Monoclinic AgGa4Al3 from first principles

The starting structure is a calculated one from the Alexandria database (agm003551779).

The geometry is from r2SCAN (our DFT code, 500 eV cutoff) under symmetry constraints. Values from PBEsol (our DFT code) and the machine-learned potential SevenNet-0 follow a separate relaxation.

Computing times, on virtual CPUs of a shared AMD EPYC server
Method | k-points | One run
r2SCAN (our DFT code) | 12×8×12 | 1.7 min on 2 CPUs
r2SCAN (VASP) | 12×8×12 | not given
PBEsol (our DFT code) | 12×8×12 | 1.8 min on 1 CPU
mBEEF (VASP) | 12×8×12 | not given
r2SCAN+SOC (our DFT code) | 12×8×12 | 83 s on 6 CPUs
HSE12s (our DFT code) | 11×8×11 | 71 s on 16 CPUs
HSE06 (our DFT code) | 11×8×11 | 55 s on 16 CPUs
SevenNet-0 | n/a | under 1 s on 1 CPU
One run is the wall time to compute the 8-atom cell from scratch, at fixed geometry with those k-points, plus any analysis of its bands, orbitals and charges, which differs between methods.

The density of states is a broadened average over interpolated bands, and can be 20% or more from the value at the Fermi level itself.

Formation energy (eV/atom): r2SCAN gives 0.100, PBEsol gives 0.025, SevenNet-0 gives 0.022
Volume per atom (Å³): r2SCAN gives 17.47, PBEsol gives 17.28, SevenNet-0 gives 18.28
Density of states at E_F (states/eV per atom): r2SCAN gives 0.37, PBEsol gives 0.39
Highest phonon at Γ (cm⁻¹): PBEsol gives 252, SevenNet-0 gives 259

It has no band gap in r2SCAN. It has none in HSE12s or HSE06 either.

At 0 K, PBEsol finds it unstable against strain. In r2SCAN it is unstable against its elements.

The crystal is monoclinic (C2/m). Its primitive cell in POSCAR format:
AgGa4Al3
1.0
0 2.7925 0
-0.3039 0 4.8898
10.2383 -1.3963 -0.0875
Al Ga Ag
3 4 1
Direct
0.5 0.5 0
0.3849 0.8199 0.7697
0.6151 0.1801 0.2303
0.1217 0.6788 0.2435
0.8783 0.3212 0.7565
0.2544 0.7513 0.5088
0.7456 0.2487 0.4912
0 0 0